Relaxed structures: HfZr2TiN4

Biaxial strain was applied to HfZr2TiN4 in the (001) plane. Positive strain is tensile. Indices refer to the conventional cell of the ordered crystal (P2/m). On the hexagonal axes of the simpler crystal in which Ti and Hf aren't told apart, (001) is of the type {0001}. The atoms and the rest of the lattice relaxed, so that the only stress is the imposed one.

HfZr2TiN4 (P2/m), +1.2% biaxial strain in the (001) plane, relaxed in r2SCAN (VASP):
{"group": "P2/m", "cell": {"a": 5.477, "b": 3.216, "c": 5.551, "beta": 109.88}, "sites": [["Hf", "1g", 0.5, 0, 0.5], ["N", "2m", 0.2625, 0, 0.756], ["N", "2n", 0.2614, 0.5, 0.2521], ["Ti", "1e", 0.5, 0.5, 0], ["Zr", "1a", 0, 0, 0], ["Zr", "1f", 0, 0.5, 0.5]]}

HfZr2TiN4 (P2/m), +1.2% biaxial strain in the (001) plane, relaxed in PBEsol (VASP):
{"group": "P2/m", "cell": {"a": 5.436, "b": 3.195, "c": 5.515, "beta": 109.92}, "sites": [["Hf", "1g", 0.5, 0, 0.5], ["N", "2m", 0.2627, 0, 0.7574], ["N", "2n", 0.2606, 0.5, 0.2503], ["Ti", "1e", 0.5, 0.5, 0], ["Zr", "1a", 0, 0, 0], ["Zr", "1f", 0, 0.5, 0.5]]}

HfZr2TiN4 (P2/m), +2.4% biaxial strain in the (001) plane, relaxed in r2SCAN (VASP):
{"group": "P2/m", "cell": {"a": 5.44, "b": 3.254, "c": 5.617, "beta": 110.28}, "sites": [["Hf", "1g", 0.5, 0, 0.5], ["N", "2m", 0.2612, 0, 0.7549], ["N", "2n", 0.2605, 0.5, 0.2524], ["Ti", "1e", 0.5, 0.5, 0], ["Zr", "1a", 0, 0, 0], ["Zr", "1f", 0, 0.5, 0.5]]}

HfZr2TiN4 (P2/m), +2.4% biaxial strain in the (001) plane, relaxed in PBEsol (VASP):
{"group": "P2/m", "cell": {"a": 5.396, "b": 3.233, "c": 5.581, "beta": 110.31}, "sites": [["Hf", "1g", 0.5, 0, 0.5], ["N", "2m", 0.2615, 0, 0.7566], ["N", "2n", 0.2599, 0.5, 0.2505], ["Ti", "1e", 0.5, 0.5, 0], ["Zr", "1a", 0, 0, 0], ["Zr", "1f", 0, 0.5, 0.5]]}

HfZr2TiN4 (P2/m), +3.6% biaxial strain in the (001) plane, relaxed in r2SCAN (VASP):
{"group": "P2/m", "cell": {"a": 5.406, "b": 3.292, "c": 5.683, "beta": 110.65}, "sites": [["Hf", "1g", 0.5, 0, 0.5], ["N", "2m", 0.2601, 0, 0.7539], ["N", "2n", 0.2598, 0.5, 0.2528], ["Ti", "1e", 0.5, 0.5, 0], ["Zr", "1a", 0, 0, 0], ["Zr", "1f", 0, 0.5, 0.5]]}

HfZr2TiN4 (P2/m), +3.6% biaxial strain in the (001) plane, relaxed in PBEsol (VASP):
{"group": "P2/m", "cell": {"a": 5.36, "b": 3.271, "c": 5.646, "beta": 110.69}, "sites": [["Hf", "1g", 0.5, 0, 0.5], ["N", "2m", 0.2606, 0, 0.7558], ["N", "2n", 0.2593, 0.5, 0.2508], ["Ti", "1e", 0.5, 0.5, 0], ["Zr", "1a", 0, 0, 0], ["Zr", "1f", 0, 0.5, 0.5]]}

HfZr2TiN4 (P2/m), +3.6% biaxial strain in the (001) plane, other dimensions held, relaxed in r2SCAN (VASP):
{"group": "P2/m", "cell": {"a": 5.54, "b": 3.292, "c": 5.683, "beta": 110.12}, "sites": [["Hf", "1g", 0.5, 0, 0.5], ["N", "2m", 0.2601, 0, 0.7529], ["N", "2n", 0.2605, 0.5, 0.2542], ["Ti", "1e", 0.5, 0.5, 0], ["Zr", "1a", 0, 0, 0], ["Zr", "1f", 0, 0.5, 0.5]]}

HfZr2TiN4 (P2/m), +3.6% biaxial strain in the (001) plane, other dimensions held, relaxed in PBEsol (VASP):
{"group": "P2/m", "cell": {"a": 5.501, "b": 3.271, "c": 5.646, "beta": 110.15}, "sites": [["Hf", "1g", 0.5, 0, 0.5], ["N", "2m", 0.2606, 0, 0.7548], ["N", "2n", 0.2598, 0.5, 0.252], ["Ti", "1e", 0.5, 0.5, 0], ["Zr", "1a", 0, 0, 0], ["Zr", "1f", 0, 0.5, 0.5]]}
